Relaxed structures: Ni3Si

One point defect at a time was put into Ni3Si: Si vacancy; Ni vacancy (site 1 of 3); Ni vacancy (site 3 of 3). The perfect cell has 32 atoms. Its lattice was held, and the atoms relaxed.

Ni3Si (I4/mmm), relaxed in r2SCAN:
{"group": "I4/mmm", "cell": {"a": 3.494, "c": 13.684}, "sites": [["Ni", "4c", 0, 0.5, 0], ["Ni", "4d", 0, 0.5, 0.25], ["Ni", "4e", 0, 0, 0.1243], ["Si", "4e", 0, 0, 0.3726]]}

Ni3Si (I4/mmm), relaxed in PBEsol:
{"group": "I4/mmm", "cell": {"a": 3.487, "c": 13.692}, "sites": [["Ni", "4c", 0, 0.5, 0], ["Ni", "4d", 0, 0.5, 0.25], ["Ni", "4e", 0, 0, 0.1244], ["Si", "4e", 0, 0, 0.3728]]}

A neutral Si vacancy in Ni3Si (I4/mmm), 32-atom cell, relaxed in r2SCAN:
31
Lattice="0 -6.987 0 6.987 0 0 -1.7468 -1.7468 6.8418" pbc="T T T"
Ni 5.239 -6.971 0.013
Ni 5.242 -3.51 0.022
Ni 0.016 -1.748 0.013
Ni 3.477 -1.745 0.022
Ni 0.014 -6.973 1.707
Ni 3.479 -6.973 1.731
Si 1.75 -5.237 1.731
Si 5.239 -5.239 1.706
Ni 0.014 -3.508 1.731
Ni 3.481 -3.506 1.737
Si 1.748 -1.748 1.706
Si 5.24 -1.747 1.663
Ni 1.747 -6.989 3.425
Ni 5.24 -6.991 3.401
Ni -0.002 -5.24 3.425
Ni 5.218 -3.49 3.425
Ni 3.497 -1.769 3.425
Ni -0.004 -1.747 3.401
Ni 3.496 -5.215 3.452
Ni 1.772 -3.491 3.452
Si -0.005 -6.992 5.098
Si 3.497 -6.991 5.113
Ni 1.753 -5.234 5.144
Ni 5.233 -5.231 5.13
Si -0.004 -3.49 5.113
Ni 1.756 -1.754 5.13
Ni 5.232 -1.755 5.126
Ni 0.001 -8.725 6.826
Ni -1.738 -6.986 6.826
Ni 1.737 -6.989 6.838
Ni -0.002 -5.25 6.838

A neutral Si vacancy in Ni3Si (I4/mmm), 32-atom cell, relaxed in PBEsol:
31
Lattice="0 -6.9735 0 6.9735 0 0 -1.7434 -1.7434 6.8458" pbc="T T T"
Ni 5.229 -6.963 0.007
Ni 5.232 -3.498 0.016
Ni 0.011 -1.744 0.007
Ni 3.476 -1.742 0.016
Ni 0.011 -6.962 1.709
Ni 3.476 -6.963 1.733
Si 1.746 -5.227 1.731
Si 5.228 -5.229 1.703
Ni 0.011 -3.498 1.733
Ni 3.477 -3.496 1.739
Si 1.745 -1.745 1.703
Si 5.229 -1.744 1.669
Ni 1.744 -6.976 3.425
Ni 5.229 -6.977 3.405
Ni -0.003 -5.23 3.425
Ni 5.206 -3.484 3.432
Ni 3.49 -1.767 3.432
Ni -0.003 -1.744 3.405
Ni 3.49 -5.204 3.455
Ni 1.769 -3.484 3.455
Si -0.004 -6.978 5.104
Si 3.489 -6.976 5.119
Ni 1.749 -5.224 5.144
Ni 5.223 -5.221 5.132
Si -0.003 -3.484 5.119
Ni 1.752 -1.75 5.132
Ni 5.222 -1.752 5.128
Ni 0.001 -8.709 6.832
Ni -1.736 -6.972 6.832
Ni 1.735 -6.975 6.845
Ni -0.001 -5.238 6.845

A neutral Ni vacancy (site 1 of 3) in Ni3Si (I4/mmm), 32-atom cell, relaxed in r2SCAN:
{"group": "P-1", "cell": {"a": 6.987, "b": 6.987, "c": 7.274, "alpha": 103.89, "beta": 103.89, "gamma": 90.0}, "sites": [["Ni", "1c", 0, 0.5, 0], ["Ni", "1d", 0.5, 0, 0], ["Ni", "1e", 0.5, 0.5, 0], ["Ni", "2i", 0.1266, 0.6272, 0.503], ["Ni", "2i", 0.1268, 0.1242, 0.5035], ["Ni", "2i", 0.1725, 0.9433, 0.7605], ["Ni", "2i", 0.1895, 0.435, 0.7517], ["Ni", "2i", 0.2438, 0.7494, 0.9956], ["Ni", "2i", 0.2464, 0.2508, 0.0056], ["Ni", "2i", 0.2947, 0.0557, 0.2421], ["Ni", "2i", 0.3142, 0.5673, 0.2498], ["Ni", "2i", 0.3749, 0.3726, 0.4959], ["Ni", "2i", 0.3776, 0.8782, 0.5083], ["Si", "2i", 0.0645, 0.3177, 0.2573], ["Si", "2i", 0.0657, 0.8101, 0.2555], ["Si", "2i", 0.4369, 0.6869, 0.7472], ["Si", "2i", 0.4391, 0.1863, 0.748]]}

A neutral Ni vacancy (site 1 of 3) in Ni3Si (I4/mmm), 32-atom cell, relaxed in PBEsol:
{"group": "P-1", "cell": {"a": 6.974, "b": 6.974, "c": 7.276, "alpha": 103.86, "beta": 103.86, "gamma": 90.0}, "sites": [["Ni", "1c", 0, 0.5, 0], ["Ni", "1d", 0.5, 0, 0], ["Ni", "1e", 0.5, 0.5, 0], ["Ni", "2i", 0.1263, 0.6269, 0.5023], ["Ni", "2i", 0.1265, 0.1242, 0.503], ["Ni", "2i", 0.1741, 0.9425, 0.7597], ["Ni", "2i", 0.1893, 0.4355, 0.7514], ["Ni", "2i", 0.2442, 0.7497, 0.9966], ["Ni", "2i", 0.2463, 0.2505, 0.0045], ["Ni", "2i", 0.2962, 0.0567, 0.2424], ["Ni", "2i", 0.314, 0.5665, 0.2498], ["Ni", "2i", 0.3748, 0.3729, 0.4964], ["Ni", "2i", 0.3772, 0.8778, 0.5071], ["Si", "2i", 0.0641, 0.3164, 0.256], ["Si", "2i", 0.0651, 0.8108, 0.2544], ["Si", "2i", 0.4368, 0.6872, 0.7473], ["Si", "2i", 0.4387, 0.1861, 0.7479]]}

A neutral Ni vacancy (site 3 of 3) in Ni3Si (I4/mmm), 32-atom cell, relaxed in r2SCAN:
31
Lattice="0 -6.987 0 6.987 0 0 -1.7468 -1.7468 6.8418" pbc="T T T"
Ni 5.235 -6.988 0.011
Ni 3.49 -5.22 0.039
Ni 1.767 -3.497 0.039
Ni -0.001 -1.752 0.011
Ni 5.209 -3.499 0.121
Ni 3.488 -1.778 0.121
Ni 0.014 -6.973 1.705
Ni 3.478 -6.962 1.699
Si 1.723 -5.264 1.725
Si 5.268 -5.273 1.741
Ni 0.025 -3.509 1.699
Si 1.714 -1.719 1.741
Si 5.274 -1.713 1.751
Ni 3.488 -5.218 3.343
Ni 1.769 -3.499 3.343
Ni 5.224 -3.498 3.322
Ni 3.489 -1.763 3.322
Ni 1.754 -6.982 3.459
Ni 5.232 -6.981 3.457
Ni 0.005 -5.233 3.459
Ni 0.006 -1.755 3.457
Si 0.015 -6.972 5.116
Si 3.48 -6.977 5.09
Ni 5.189 -5.196 5.141
Si 0.01 -3.507 5.09
Si 3.487 -3.5 5.068
Ni 1.791 -1.798 5.141
Ni 5.195 -1.792 5.12
Ni 1.789 -5.198 5.171
Ni 5.236 -6.985 6.793
Ni 0.002 -1.751 6.793

A neutral Ni vacancy (site 3 of 3) in Ni3Si (I4/mmm), 32-atom cell, relaxed in PBEsol:
31
Lattice="0 -6.9735 0 6.9735 0 0 -1.7434 -1.7434 6.8458" pbc="T T T"
Ni 5.226 -6.975 0.01
Ni 3.485 -5.209 0.042
Ni 1.764 -3.489 0.042
Ni -0.001 -1.747 0.01
Ni 5.2 -3.491 0.109
Ni 3.482 -1.774 0.109
Ni 0.013 -6.96 1.706
Ni 3.472 -6.953 1.701
Si 5.251 -5.256 1.739
Si 1.726 -5.247 1.726
Ni 0.02 -3.501 1.701
Si 1.718 -1.723 1.739
Si 5.257 -1.717 1.748
Ni 5.214 -3.491 3.332
Ni 3.483 -1.76 3.332
Ni 3.482 -5.209 3.35
Ni 1.765 -3.491 3.35
Ni 1.75 -6.969 3.457
Ni 5.223 -6.969 3.453
Ni 0.004 -5.223 3.457
Ni 0.005 -1.751 3.453
Si 0.014 -6.96 5.12
Si 3.474 -6.964 5.095
Ni 5.186 -5.192 5.144
Si 0.009 -3.499 5.095
Si 3.48 -3.494 5.076
Ni 1.782 -1.787 5.144
Ni 5.19 -1.783 5.123
Ni 1.78 -5.194 5.173
Ni 5.226 -6.972 6.802
Ni 0.002 -1.748 6.802
